Computed properties of MnNiF6 (R-3)

The starting structure is a calculated one from the Materials Cloud three-dimensional crystals database, as copied in the data set Massive Atomic Diversity.

The geometry is from PBEsol (our DFT code, 420 eV cutoff) under symmetry constraints. Values from the hybrid HSE06 (our DFT code) and the machine-learned potential MACE-MPA-0 follow a separate relaxation.

Computing times, on virtual CPUs of a shared AMD EPYC server
Method | k-points | One run
PBEsol (our DFT code) | 9×9×9 | 93 s on 1 CPU
r2SCAN (our DFT code) | 9×9×9 | 91 s on 1 CPU
HSE06 (our DFT code) | 9×9×9 | 78 s on 16 CPUs
sX-LDA (VASP) | 3×3×3 | not given
HSE06 (VASP) | 5×5×5 | not given
MACE-MPA-0 | n/a | under 1 s on 1 CPU
PBEsol+DMFT (w2dynamics) | 8×8×8 | not given
One run is the wall time to compute the 8-atom cell from scratch, at fixed geometry with those k-points, plus any analysis of its bands, orbitals and charges, which differs between methods. Semilocal runs correct the energies, forces and stresses of sX-LDA (VASP) for a coarse k-mesh, and a single run's time leaves them out. DMFT's k-points and times are for primitive cells, which can have fewer atoms, and one run covers its bands and all the iterations of its loop.

The formation energy's elemental references include antiferromagnetic fcc Mn. Bulk MnNiF6 was computed with parallel spins. At its relaxed geometry under PBEsol, the lower of two antiparallel starts ends within 15 meV per magnetic atom, so the true order is left open.

The crystal is trigonal (R-3). Its primitive cell in fractional coordinates:
a, b, c = 5.204, 5.204, 5.204 Å; α, β, γ = 56.78°, 56.78°, 56.78°
F 0.1417 0.3776 0.7395
F 0.8583 0.6224 0.2605
F 0.3776 0.7395 0.1417
F 0.6224 0.2605 0.8583
F 0.7395 0.1417 0.3776
F 0.2605 0.8583 0.6224
Mn 0.5 0.5 0.5
Ni 0 0 0

Property | Method and value
Band gap (eV) | PBEsol gives 0.91, HSE06 gives 3.77
Formation energy (eV/atom) | PBEsol gives −2.091, HSE06 gives −2.458
Spin moment per atom (μB) | PBEsol gives 0.62, HSE06 gives 0.62
Volume per atom (Å³) | PBEsol gives 11.53, HSE06 gives 12.19, MACE-MPA-0 gives 12.23
Bulk modulus (GPa) | PBEsol gives 37, MACE-MPA-0 gives 33

In PBEsol the valence edge is mainly Ni d; the conduction edge is mainly Ni d and Mn d. Dynamical mean-field theory (PBEsol+DMFT in w2dynamics; U = 6.8 eV and J = 0.76 eV on Mn d; U = 8.9 eV and J = 0.93 eV on Ni d; a static U of 12 eV on F p) describes the paramagnet at 600 K. Such results depend on U and J, and a gap is typically 0.6 eV off. The paramagnet is an insulator, whose states are 81% Mn and Ni d just below the gap and 89% just above. It has a gap of about 3.7 eV and unscreened d moments of up to 3.0 μB.

At 0 K, PBEsol finds no imaginary vibration at the zone centre.